Hf3ZrB2S2 (P3m1)

This crystal was derived from Hf3ZrC2S2 (P3m1) by replacing C by B.

The geometry is from r2SCAN (our DFT code, 500 eV cutoff) under symmetry constraints. Values from PBEsol (our DFT code) follow a separate relaxation.

Computing times, on virtual CPUs of a shared AMD EPYC server
Method | k-points | One run
r2SCAN (our DFT code) | 13×13×3 | 80 s on 1 CPU
PBEsol (our DFT code) | 13×13×3 | 59 s on 1 CPU
LAK (VASP) | 13×13×3 | not given
HSE06 (our DFT code) | 11×11×3 | 1.9 min on 8 CPUs
HISS (our DFT code) | 11×11×3 | 60 s on 8 CPUs
One run is the wall time to compute the 8-atom cell from scratch, at fixed geometry with those k-points, plus any analysis of its bands, orbitals and charges, which differs between methods.

The formation energy's elemental references include the S8 molecule. The resistivity is only the part that phonons cause in a perfect, ordered crystal, by the Boltzmann equation with harmonic phonons and no thermal expansion. In tests, half of 74 compounds measured 1.1 to 2 times r2SCAN's value, or 1.2 to 2.1 times PBEsol's, in part from their defects. A quarter measured more, carbides often several times as much, and a few about a third less than was computed. Spin-orbit coupling is left out, and can matter with Hf: in tests with Ta, W, Re, Ir and Pt, leaving it out put the resistivity 4 to 36% low. The mean over directions is the inverse of the mean conductivity, and is near a polycrystal's value.

Trigonal, P3m1 (No. 156), with a = 3.486 Å, c = 12.179 Å
B 1c (2/3, 1/3, 0.3981), 1c (2/3, 1/3, 0.9019)
S 1a (0, 0, 0.6458), 1b (1/3, 2/3, 0.1498)
Zr 1b (1/3, 2/3, 0.7950)
Hf 1a (0, 0, 0.0042), 1a (0, 0, 0.2954), 1b (1/3, 2/3, 0.5014)

Property | Method and value
Formation energy (eV/atom) | r2SCAN gives −1.362, PBEsol gives −1.274
Volume per atom (Å³) | r2SCAN gives 16.03, PBEsol gives 15.56
Resistivity from phonons at 300 K (mean over directions), in μΩ cm | r2SCAN gives 24.7, PBEsol gives 27.2
Bulk modulus (GPa) | PBEsol gives 159

It has no band gap in r2SCAN, and the states at the Fermi level are mainly Hf d and Zr d. It has none in HSE06 or HISS either.

At 0 K, r2SCAN finds no imaginary vibration in a supercell of 256 atoms.